Ni7Al (Fm-3m)

The starting structure is a calculated one from the Alexandria database (agm002329456).

Structure relaxed by r2SCAN in the program VASP. Also run on that structure: PBEsol+SOC (VASP). Relaxed separately: PBEsol (GPAW).

Computing times, on virtual CPUs of a shared Intel Xeon server
Method | k-points | One run
r2SCAN (VASP) | 9×9×9 | not given
r2SCAN (GPAW) | 9×9×9 | 4.7 min on 8 CPUs
PBEsol (GPAW) | 9×9×9 | 1.9 min on 8 CPUs
PBEsol+SOC (VASP) | 9×9×9 | not given
revTPSS (VASP) | 9×9×9 | not given
OFR2 (VASP) | 9×9×9 | not given
PBEsol+DMFT (w2dynamics) | 14×14×14 | not given
One run is the wall time to compute the 8-atom cell from scratch, at fixed geometry with those k-points, plus any analysis of its bands, orbitals and charges, which differs between methods. DMFT's k-points and times are for primitive cells, which can have fewer atoms, and one run covers its bands and all the iterations of its loop.

r2SCAN tends to overstate a metal's moments. Bulk Ni7Al was computed with parallel spins. At its relaxed geometry under PBEsol, the lower of two antiparallel starts ends within 15 meV per magnetic atom, so the true order is left open. That test may not hold for r2SCAN, which finds much larger moments.

The crystal is cubic (Fm-3m). Its primitive cell in JSON:
{"lattice_angstrom": [[0.0, 3.5033, 3.5033], [3.5033, 0.0, 3.5033], [3.5033, 3.5033, 0.0]], "species": ["Al", "Ni", "Ni", "Ni", "Ni", "Ni", "Ni", "Ni"], "fractional": [[0.5, 0.5, 0.5], [0.0, 0.0, 0.0], [0.5, 0.0, 0.0], [0.5, 0.0, 0.5], [0.0, 0.5, 0.5], [0.0, 0.5, 0.0], [0.5, 0.5, 0.0], [0.0, 0.0, 0.5]]}

At 0 K, the machine-learned potential SevenNet-0 finds no imaginary vibration in a supercell of 64 atoms.

Property | r2SCAN | PBEsol | PBEsol+SOC
Formation energy (eV/atom) | −0.195 | −0.205 | n/a
Spin moment per atom (μB) | 0.48 | 0.33 | 0.31
Volume per atom (Å³) | 10.75 | 10.66 | n/a
Bulk modulus (GPa) | 203 | 217 | n/a

It has no band gap in r2SCAN, and the states at the Fermi level are mainly Ni d. The hybrid HSE06 in the program VASP has no result, as it failed a test of convergence. Dynamical mean-field theory (PBEsol+DMFT in w2dynamics; U = 8.5 eV and J = 0.93 eV on Ni d) describes the paramagnet at 600 K. Such results depend on U and J. The paramagnet is a Fermi liquid. It has a mass enhancement of 2.0 and no large unscreened d moment.